Computed properties of SrFeCO2 (P4/mmm)

The starting structure is that of SrFeO3 (Pm-3m), with 1/3 of the O replaced by C in one ordered arrangement.

Method
We optimised the atoms and lattice with plane-wave PBE in our DFT code, keeping the symmetry. We then ran MS2 (VASP) on the result.

Computing times, on virtual CPUs of a shared Intel Xeon (Granite Rapids) server
Method | k-points | One run
PBE (our DFT code) | 9×9×10 | 22 s on 1 CPU
MS2 (VASP) | 9×9×10 | not given
HSE06 (our DFT code) | 5×5×5 | 3 min on 1 CPU
One run is the wall time to compute the 5-atom cell from scratch, at fixed geometry with those k-points, plus any analysis of its bands, orbitals and charges, which differs between methods.

The density of states is a broadened average over interpolated bands, and can be 20% or more from the value at the Fermi level itself. The formation energy's elemental references include diamond-cubic C. The spins were started parallel.

Structure
data_SrFeCO2
_symmetry_space_group_name_H-M 'P4/mmm'
_symmetry_Int_Tables_number 123
_cell_length_a 4.046
_cell_length_b 4.046
_cell_length_c 3.638
_cell_angle_alpha 90
_cell_angle_beta 90
_cell_angle_gamma 90
loop_
_atom_site_label
_atom_site_fract_x
_atom_site_fract_y
_atom_site_fract_z
C1 0.5 0.5 0
O1 0 0.5 0.5
Fe1 0.5 0.5 0.5
Sr1 0 0 0

Properties
Property | Method and value
Formation energy (eV/atom) | PBE gives −0.804
Spin moment per atom (μB) | PBE gives 0.34, MS2 gives 0.17
Volume per atom (Å³) | PBE gives 11.91
Bulk modulus (GPa) | PBE gives 124
Density of states within 0.4 eV of E_F (states/eV per atom) | PBE gives 0.42, MS2 gives 0.55
Shear modulus (GPa) | PBE gives 57

It has no band gap in PBE, and the states at the Fermi level are mainly Fe d and O p. All-electron PBEsol in the program Elk has no result, as it failed a test of convergence.

Stability
At 0 K, PBE finds it unstable, with imaginary vibration at the zone centre (down to 343i cm⁻¹).